Relaxed structures: H6Cu3NiO6Cl2

One point defect at a time was put into H6Cu3NiO6Cl2: O vacancy; Cu vacancy; O interstitial. The perfect cell has 36 atoms. Its lattice was held, and the atoms relaxed.

H6Cu3NiO6Cl2 (R-3m), spin-polarized, relaxed in r2SCAN:
{"group": "R-3m", "cell": {"a": 6.853, "c": 13.745}, "sites": [["Cl", "6c", 0, 0, 0.3099], ["Cu", "9d", 0, 0.5, 0.5], ["H", "18h", 0.0679, 0.534, 0.2583], ["Ni", "3a", 0, 0, 0], ["O", "18h", 0.0817, 0.5408, 0.7712]]}

H6Cu3NiO6Cl2 (R-3m), spin-polarized, relaxed in HSE06:
{"group": "R-3m", "cell": {"a": 6.891, "c": 13.799}, "sites": [["Cl", "6c", 0, 0, 0.3108], ["Cu", "9d", 0, 0.5, 0.5], ["H", "18h", 0.0654, 0.5327, 0.2579], ["Ni", "3a", 0, 0, 0], ["O", "18h", 0.0826, 0.5413, 0.7715]]}

A neutral O vacancy in H6Cu3NiO6Cl2 (R-3m), 36-atom cell, spin-polarized, relaxed in r2SCAN:
35
Lattice="-6.8535 0 0 3.4267 -5.9353 0 -3.4267 -1.9784 9.1634" pbc="T T T"
Cl 0.018 -3.967 0.308
H -3.439 -3.551 1.008
H -4.802 -1.185 1.03
H -2.071 -1.181 1.008
O -3.431 -4.447 1.397
O -5.581 -0.735 1.415
O -1.291 -0.741 1.397
Cu -1.736 -4.952 2.274
Cu 1.722 -4.951 2.269
Cu -0.006 -1.956 2.274
O -0.005 -5.451 3.127
O -5.562 -3.206 3.127
O -1.302 -3.205 3.107
H -2.065 -2.765 3.542
H 0.005 -6.331 3.558
H -4.795 -2.775 3.558
Cl -3.476 -5.907 4.335
Ni -0.025 -3.943 4.491
Cl -3.393 -1.998 4.864
H -1.911 -5.25 5.594
H -6.689 -1.655 5.594
O -1.162 -4.732 5.964
O -6.763 -2.563 5.964
H -5.582 -4.691 6.55
Cu -1.693 -2.98 6.787
Cu -6.724 -5.859 6.882
Cu -5.142 -3.118 6.882
O -5.509 -7.156 7.656
O -1.239 -7.198 7.659
O -3.411 -3.522 7.656
H -4.725 -6.762 8.088
H -2.003 -6.757 8.07
H -3.36 -4.398 8.088
Cl -6.915 -3.922 8.867
Ni -3.42 -1.983 9.101

A neutral O vacancy in H6Cu3NiO6Cl2 (R-3m), 36-atom cell, spin-polarized, relaxed in PBEsol (doubtful):
35
Lattice="-6.944 0 0 3.472 -6.0137 0 -3.472 -2.0046 8.8224" pbc="T T T"
Cl 0.015 -4.018 0.171
H -4.86 -1.203 0.938
H -3.454 -3.648 0.972
H -2.039 -1.199 0.972
O -3.455 -4.555 1.39
O -5.646 -0.749 1.356
O -1.254 -0.744 1.39
Cu -5.169 -5.034 2.219
Cu -1.715 -5.039 2.195
Cu -6.91 -2.009 2.195
O 0.038 -5.496 3.029
O -5.637 -3.299 3.029
O -1.249 -3.288 2.989
H -2.032 -2.836 3.425
H 0.044 -6.4 3.461
H -4.851 -2.852 3.461
Cl -3.452 -6.025 4.28
Ni -6.941 -4.011 4.409
Cl -3.413 -2.039 4.571
H -1.98 -5.275 5.344
H -6.837 -1.661 5.344
O -1.221 -4.76 5.772
O -6.904 -2.576 5.772
H -5.738 -4.706 6.166
Cu -1.778 -2.983 6.52
Cu -6.871 -5.916 6.596
Cu -5.256 -3.119 6.596
O -1.254 -7.294 7.366
O -5.652 -7.218 7.351
O -3.519 -3.523 7.351
H -4.85 -6.813 7.79
H -2.029 -6.847 7.802
H -3.469 -4.421 7.79
Cl -6.933 -4.016 8.63
Ni -3.461 -2.011 8.762

A neutral O vacancy in H6Cu3NiO6Cl2 (R-3m), 36-atom cell, spin-polarized, relaxed in HSE06:
35
Lattice="-6.8908 0 0 3.4454 -5.9676 0 -3.4454 -1.9892 9.1996" pbc="T T T"
Cl 0.01 -3.984 0.3
H -3.46 -3.584 1.013
H -4.841 -1.183 1.032
H -2.072 -1.179 1.013
O -3.454 -4.473 1.405
O -5.615 -0.737 1.418
O -1.298 -0.74 1.405
Cu -1.75 -4.977 2.273
Cu 1.728 -4.976 2.271
Cu -0.01 -1.963 2.273
O -0.008 -5.473 3.129
O -5.6 -3.224 3.129
O -1.315 -3.219 3.098
H -2.075 -2.78 3.527
H 0.001 -6.346 3.562
H -4.84 -2.795 3.562
Cl -3.476 -5.95 4.35
Ni -0.043 -3.953 4.48
Cl -3.406 -2.012 4.856
H -1.891 -5.28 5.626
H -6.709 -1.69 5.626
O -1.15 -4.751 5.982
O -6.797 -2.596 5.982
H -5.641 -4.7 6.656
Cu -1.698 -2.998 6.809
Cu -6.766 -5.887 6.94
Cu -5.175 -3.132 6.94
O -5.532 -7.202 7.68
O -1.247 -7.237 7.716
O -3.419 -3.543 7.68
H -4.753 -6.812 8.114
H -2.006 -6.799 8.129
H -3.368 -4.413 8.114
Cl -6.95 -3.944 8.908
Ni -3.44 -1.992 9.137

A neutral Cu vacancy in H6Cu3NiO6Cl2 (R-3m), 36-atom cell, spin-polarized, relaxed in r2SCAN:
{"group": "C2/m", "cell": {"a": 11.871, "b": 6.853, "c": 9.981, "beta": 113.36}, "sites": [["Cl", "4i", 0.0894, 0, 0.7782], ["Cl", "4i", 0.0986, 0.5, 0.3004], ["Cu", "2d", 0, 0.5, 0.5], ["Cu", "4e", 0.25, 0.25, 0], ["Cu", "4f", 0.25, 0.25, 0.5], ["H", "4i", 0.0787, 0.5, 0.8776], ["H", "4i", 0.088, 0, 0.3537], ["H", "8j", 0.117, 0.2032, 0.654], ["H", "8j", 0.1479, 0.2977, 0.173], ["Ni", "4i", 0.2403, 0.5, 0.7476], ["O", "4i", 0.1678, 0.5, 0.9158], ["O", "4i", 0.1779, 0, 0.4082], ["O", "8j", 0.1377, 0.3154, 0.6048], ["O", "8j", 0.1655, 0.1885, 0.122]]}

A neutral Cu vacancy in H6Cu3NiO6Cl2 (R-3m), 36-atom cell, spin-polarized, relaxed in PBEsol (doubtful):
{"group": "C2/m", "cell": {"a": 12.027, "b": 6.944, "c": 9.691, "beta": 114.44}, "sites": [["Cl", "4i", 0.0885, 0, 0.7641], ["Cl", "4i", 0.0937, 0.5, 0.2798], ["Cu", "2d", 0, 0.5, 0.5], ["Cu", "4e", 0.25, 0.25, 0], ["Cu", "4f", 0.25, 0.25, 0.5], ["H", "4i", 0.0824, 0.5, 0.877], ["H", "4i", 0.0881, 0, 0.3505], ["H", "8j", 0.1195, 0.2054, 0.6523], ["H", "8j", 0.1477, 0.2976, 0.171], ["Ni", "4i", 0.2419, 0.5, 0.7461], ["O", "4i", 0.1738, 0.5, 0.92], ["O", "4i", 0.1798, 0, 0.4073], ["O", "8j", 0.1392, 0.3196, 0.6006], ["O", "8j", 0.1643, 0.186, 0.1174]]}

A neutral O interstitial in H6Cu3NiO6Cl2 (R-3m), 36-atom cell, spin-polarized, relaxed in r2SCAN:
{"group": "R3m", "cell": {"a": 6.853, "c": 27.49}, "sites": [["Cl", "3a", 0, 0, 0.1497], ["Cl", "3a", 0, 0, 0.3484], ["Cl", "3a", 0, 0, 0.6608], ["Cl", "3a", 0, 0, 0.8466], ["Cu", "9b", 0.0039, 0.502, 0.2537], ["Cu", "9b", 0.1697, 0.3395, 0.0843], ["H", "9b", 0.0684, 0.5342, 0.3736], ["H", "9b", 0.0804, 0.5402, 0.8844], ["H", "9b", 0.2006, 0.4013, 0.4646], ["H", "9b", 0.2007, 0.4013, 0.9651], ["Ni", "3a", 0, 0, 0.0023], ["Ni", "3a", 0, 0, 0.5034], ["O", "3a", 0, 0, 0.2099], ["O", "9b", 0.0818, 0.5409, 0.6174], ["O", "9b", 0.0825, 0.5413, 0.1167], ["O", "9b", 0.2078, 0.4157, 0.7215], ["O", "9b", 0.2097, 0.4194, 0.2231]]}

A neutral O interstitial in H6Cu3NiO6Cl2 (R-3m), 36-atom cell, spin-polarized, relaxed in PBEsol (doubtful):
{"group": "R3m", "cell": {"a": 6.944, "c": 26.467}, "sites": [["Cl", "3a", 0, 0, 0.1584], ["Cl", "3a", 0, 0, 0.3347], ["Cl", "3a", 0, 0, 0.6579], ["Cl", "3a", 0, 0, 0.8499], ["Cu", "9b", 0.0049, 0.5024, 0.249], ["Cu", "9b", 0.1682, 0.3364, 0.0796], ["H", "9b", 0.061, 0.5305, 0.3675], ["H", "9b", 0.0615, 0.5308, 0.8677], ["H", "9b", 0.1977, 0.3954, 0.9613], ["H", "9b", 0.2064, 0.4129, 0.4477], ["Ni", "3a", 0, 0, 0.497], ["Ni", "3a", 0, 0, 0.9977], ["O", "3a", 0, 0, 0.7866], ["O", "9b", 0.0897, 0.5449, 0.1089], ["O", "9b", 0.09, 0.545, 0.6122], ["O", "9b", 0.2115, 0.423, 0.217], ["O", "9b", 0.2117, 0.4233, 0.7168]]}
